Relaxed structures: Mn

In pure Mn, one Mn atom in 29 (site 4 of 4) was replaced by Ga or Ag. All runs used one cell of 29 atoms, in which the atoms and the lattice relaxed.

Ga substituting for Mn (site 4 of 4) in Mn (I-43m), 1 in 29, spin-polarized, relaxed in r2SCAN (doubtful):
29
Lattice="-4.5506 4.5911 4.5911 4.5736 -4.5277 4.5505 4.5736 4.5505 -4.5277" pbc="T T T"
Mn 3.803 3.738 -1.931
Mn 1.357 4.255 -1.288
Mn 0.86 6.559 -0.695
Mn -0.024 0.034 0.034
Mn 3.225 3.213 0.36
Mn 2.536 0.749 0.749
Mn 0.851 2.58 0.929
Ga 4.949 1.333 1.333
Mn -1.274 4.308 1.324
Mn 1.363 4.863 1.348
Mn -1.619 1.64 1.64
Mn 1.625 7.521 1.667
Mn 3.688 5.48 2.071
Mn 0.851 0.929 2.58
Mn 3.004 3.026 3.026
Mn 3.225 0.36 3.213
Mn 0.289 3.253 3.253
Mn -0.297 5.893 3.29
Mn 3.803 -1.931 3.738
Mn -1.985 3.675 3.675
Mn 2 5.424 3.727
Mn 1.357 -1.288 4.255
Mn -1.274 1.324 4.308
Mn 1.363 1.348 4.863
Mn 2 3.727 5.424
Mn 3.688 2.071 5.48
Mn -0.297 3.29 5.893
Mn 0.86 -0.695 6.559
Mn 1.625 1.667 7.521

Ga substituting for Mn (site 4 of 4) in Mn (I-43m), 1 in 29, spin-polarized, relaxed in PBEsol (doubtful):
29
Lattice="-4.2794 4.2745 4.2745 4.2633 -4.2561 4.24 4.2633 4.24 -4.2561" pbc="T T T"
Mn 3.501 3.493 -1.846
Mn 1.232 3.948 -1.185
Mn 0.756 6.115 -0.702
Mn 3.032 5.466 -0.301
Mn 0.037 0.007 0.007
Mn 3.012 3.032 0.284
Mn 2.303 0.761 0.761
Mn 0.741 2.425 0.758
Ga 4.589 1.191 1.191
Mn 1.213 4.547 1.249
Mn 1.521 6.966 1.539
Mn -1.521 1.567 1.567
Mn 3.474 5.019 1.858
Mn 0.741 0.758 2.425
Mn 2.7 2.693 2.693
Mn 3.012 0.284 3.032
Mn 0.296 3.043 3.043
Mn -0.315 5.491 3.01
Mn 3.501 -1.846 3.493
Mn -1.848 3.506 3.506
Mn 1.868 5.024 3.483
Mn 1.232 -1.185 3.948
Mn 1.213 1.249 4.547
Mn 3.474 1.858 5.019
Mn 1.868 3.483 5.024
Mn 3.032 -0.301 5.466
Mn -0.315 3.01 5.491
Mn 0.756 -0.702 6.115
Mn 1.521 1.539 6.966

Ag substituting for Mn (site 4 of 4) in Mn (I-43m), 1 in 29, spin-polarized, relaxed in r2SCAN (doubtful):
29
Lattice="-4.6115 4.6417 4.6417 4.6147 -4.573 4.5761 4.6147 4.5761 -4.573" pbc="T T T"
Mn 3.848 3.757 -1.947
Mn 1.375 4.272 -1.283
Mn 0.853 6.617 -0.669
Mn -0.025 0.025 0.025
Mn 3.232 3.256 0.367
Mn 2.516 0.729 0.729
Mn 0.85 2.612 0.951
Ag 4.98 1.324 1.324
Mn -1.296 4.347 1.344
Mn 1.357 4.908 1.358
Mn -1.604 1.656 1.656
Mn 1.618 7.582 1.685
Mn 3.7 5.52 2.069
Mn 0.85 0.951 2.612
Mn 3.004 3.05 3.05
Mn 3.232 0.367 3.256
Mn 0.28 3.289 3.289
Mn -0.329 5.942 3.29
Mn -2.006 3.688 3.688
Mn 2.013 5.462 3.747
Mn 3.848 -1.947 3.757
Mn 1.375 -1.283 4.272
Mn -1.296 1.344 4.347
Mn 1.357 1.358 4.908
Mn 3.7 2.069 5.52
Mn 2.013 3.747 5.462
Mn -0.329 3.29 5.942
Mn 0.853 -0.669 6.617
Mn 1.618 1.685 7.582

Ag substituting for Mn (site 4 of 4) in Mn (I-43m), 1 in 29, spin-polarized, relaxed in PBEsol:
29
Lattice="-4.292 4.2685 4.2685 4.2801 -4.289 4.2771 4.2801 4.2771 -4.289" pbc="T T T"
Mn 3.515 3.511 -1.862
Mn 1.236 3.942 -1.185
Mn 0.771 6.156 -0.704
Mn 3.023 5.488 -0.313
Mn 8.556 -0.012 -0.012
Mn 3.029 3.066 0.273
Mn 0.746 2.441 0.745
Mn 2.246 0.753 0.753
Ag 4.605 1.19 1.19
Mn 1.213 4.562 1.232
Mn 1.553 6.967 1.546
Mn -1.453 1.575 1.575
Mn 3.504 5.016 1.841
Mn 0.746 0.745 2.441
Mn 2.695 2.686 2.686
Mn 0.293 3.045 3.045
Mn -0.309 5.503 2.951
Mn 3.029 0.273 3.066
Mn 3.515 -1.862 3.511
Mn -1.852 3.511 3.511
Mn 1.892 5.01 3.453
Mn 1.236 -1.185 3.942
Mn 1.213 1.232 4.562
Mn 3.504 1.841 5.016
Mn 1.892 3.453 5.01
Mn 3.023 -0.313 5.488
Mn -0.309 2.951 5.503
Mn 0.771 -0.704 6.156
Mn 1.553 1.546 6.967
